Relaxed structures: MoInO4

Films of MoInO4 with (010) faces were cut to different thicknesses. Each has the bulk's composition, and bare surfaces. Indices refer to the conventional cell of the ordered crystal (Cmmm). On the tetragonal axes of the simpler crystal in which Mo and In aren't told apart, (010) is of the type {110}. The in-plane lattice was held at the bulk's, and all atoms relaxed.

MoInO4 (Cmmm), spin-polarized, relaxed in r2SCAN+rVV10:
{"group": "Cmmm", "cell": {"a": 6.633, "b": 6.758, "c": 3.198}, "sites": [["In", "2a", 0, 0, 0], ["Mo", "2c", 0, 0.5, 0.5], ["O", "4h", 0.2157, 0, 0.5], ["O", "4i", 0, 0.3165, 0]]}

The (010) surface of MoInO4 (Cmmm), 6.8 Å film, spin-polarized, relaxed in r2SCAN:
12
Lattice="3.2007 0 0 0 6.6503 0 0 0 18.8674" pbc="T T F"
O 0 0 6.39
Mo 1.6 0 7.461
O 1.6 1.954 7.594
O 1.6 4.696 7.594
In 0 3.325 7.982
O 0 0 8.806
O 0 3.325 10.061
In 0 0 10.886
O 1.6 1.371 11.274
O 1.6 5.279 11.274
Mo 1.6 3.325 11.406
O 0 3.325 12.477

The (010) surface of MoInO4 (Cmmm), 6.8 Å film, spin-polarized, relaxed in r2SCAN+rVV10:
12
Lattice="3.1978 0 0 0 6.633 0 0 0 18.8674" pbc="T T F"
O 0 0 6.391
Mo 1.599 0 7.463
O 1.599 1.95 7.601
O 1.599 4.683 7.601
In 0 3.317 7.988
O 0 0 8.805
O 0 3.317 10.062
In 0 0 10.88
O 1.599 1.367 11.266
O 1.599 5.266 11.266
Mo 1.599 3.317 11.404
O 0 3.317 12.477

The (010) surface of MoInO4 (Cmmm), 10.2 Å film, spin-polarized, relaxed in r2SCAN:
18
Lattice="3.2007 0 0 0 6.6503 0 0 0 22.2611" pbc="T T F"
O 0 0 6.56
O 1.6 1.975 7.522
O 1.6 4.676 7.522
Mo 1.6 0 7.595
In 0 3.325 7.803
O 0 0 8.957
O 0 3.325 9.9
In 0 0 11.131
O 1.6 1.44 11.131
Mo 1.6 3.325 11.131
O 1.6 5.21 11.131
O 0 3.325 12.361
O 0 0 13.304
In 0 3.325 14.458
Mo 1.6 0 14.666
O 1.6 1.975 14.739
O 1.6 4.676 14.739
O 0 0 15.701

The (010) surface of MoInO4 (Cmmm), 10.2 Å film, spin-polarized, relaxed in r2SCAN+rVV10:
18
Lattice="3.1978 0 0 0 6.633 0 0 0 22.2611" pbc="T T F"
O 0 0 6.573
O 1.599 1.971 7.536
O 1.599 4.662 7.536
Mo 1.599 0 7.609
In 0 3.317 7.812
O 0 0 8.968
O 0 3.317 9.903
In 0 0 11.131
O 1.599 1.434 11.131
Mo 1.599 3.317 11.131
O 1.599 5.199 11.131
O 0 3.317 12.358
O 0 0 13.293
In 0 3.317 14.449
Mo 1.599 0 14.652
O 1.599 1.971 14.726
O 1.599 4.662 14.726
O 0 0 15.688

The (010) surface of MoInO4 (Cmmm), 13.6 Å film, spin-polarized, relaxed in r2SCAN:
24
Lattice="3.2007 0 0 0 6.6503 0 0 0 25.6548" pbc="T T F"
O 0 0 6.487
Mo 1.6 0 7.539
O 1.6 1.965 7.565
O 1.6 4.686 7.565
In 0 3.325 7.891
O 0 0 8.886
O 0 3.325 9.982
In 0 0 11.009
O 1.6 1.441 11.127
O 1.6 5.209 11.127
Mo 1.6 3.325 11.24
O 0 3.325 12.465
O 0 0 13.19
Mo 1.6 0 14.415
O 1.6 1.884 14.528
O 1.6 4.766 14.528
In 0 3.325 14.646
O 0 0 15.673
O 0 3.325 16.769
In 0 0 17.764
O 1.6 1.361 18.09
Mo 1.6 3.325 18.115
O 1.6 5.29 18.09
O 0 3.325 19.168

The (010) surface of MoInO4 (Cmmm), 13.6 Å film, spin-polarized, relaxed in r2SCAN+rVV10:
24
Lattice="3.1978 0 0 0 6.633 0 0 0 25.6548" pbc="T T F"
O 0 0 6.5
Mo 1.599 0 7.554
O 1.599 1.96 7.585
O 1.599 4.673 7.585
In 0 3.317 7.91
O 0 0 8.897
O 0 3.317 9.994
In 0 0 11.012
O 1.599 1.435 11.133
O 1.599 5.198 11.133
Mo 1.599 3.317 11.25
O 0 3.317 12.472
O 0 0 13.183
Mo 1.599 0 14.405
O 1.599 1.881 14.521
O 1.599 4.752 14.521
In 0 3.317 14.643
O 0 0 15.66
O 0 3.317 16.758
In 0 0 17.745
O 1.599 1.356 18.069
Mo 1.599 3.317 18.1
O 1.599 5.277 18.069
O 0 3.317 19.155
